Computed properties of Ti2NbVCr2N6 (P-3m1)

Ti2NbVCr2N6 was derived from TiNbMoN3 (P3m1; itself made from TiN by substitution) by replacing Mo by Cr, then rearranging the Ti and Cr atoms into a pattern of space group P-3m1, then making a 2 + 2 superlattice of Nb and V (0001) planes.

We optimised the atoms and lattice with plane-wave PBEsol in GPAW, keeping the symmetry. For comparison we relaxed it with the machine-learned potential PET-OMat-S and LDA (VASP).

Computing times, on virtual CPUs of a shared Intel Xeon server
Method | k-points | One run
PBEsol (GPAW) | 11×11×1 | 37 min on 8 CPUs
LDA (VASP) | 11×11×1 | not given
PET-OMat-S | n/a | under 1 s on 1 CPU
One run is the wall time to compute the 24-atom cell from scratch, at fixed geometry with those k-points, plus any analysis of its bands, orbitals and charges, which differs between methods.

The spins were started parallel, and another order may lie lower.

Formation energy (eV/atom): PET-OMat-S gives −1.063, LDA gives −1.367
Spin moment per atom (μB): PBEsol gives 0.36, LDA gives 0.30
Volume per atom (Å³): PBEsol gives 9.12, PET-OMat-S gives 9.43, LDA gives 8.93
Bulk modulus (GPa): PET-OMat-S gives 257

It has no band gap in PBEsol, and the states at the Fermi level are mainly Cr d, V d and Ti d.

At 0 K, PET-OMat-S finds no imaginary vibration at the zone centre.

data_Ti2NbVCr2N6
_symmetry_space_group_name_H-M 'P-3m1'
_symmetry_Int_Tables_number 164
_cell_length_a 2.972
_cell_length_b 2.972
_cell_length_c 28.626
_cell_angle_alpha 90
_cell_angle_beta 90
_cell_angle_gamma 120
loop_
_atom_site_label
_atom_site_fract_x
_atom_site_fract_y
_atom_site_fract_z
N1 0.6667 0.3333 0.0783
N2 0.3333 0.6667 0.4219
N3 0.3333 0.6667 0.1593
N4 0.6667 0.3333 0.3287
N5 0 0 0.244
N6 0 0 0
N7 0 0 0.5
Ti1 0.6667 0.3333 0.2014
Ti2 0.3333 0.6667 0.2868
Cr1 0.3333 0.6667 0.0419
Cr2 0.6667 0.3333 0.4581
V1 0 0 0.1186
Nb1 0 0 0.3751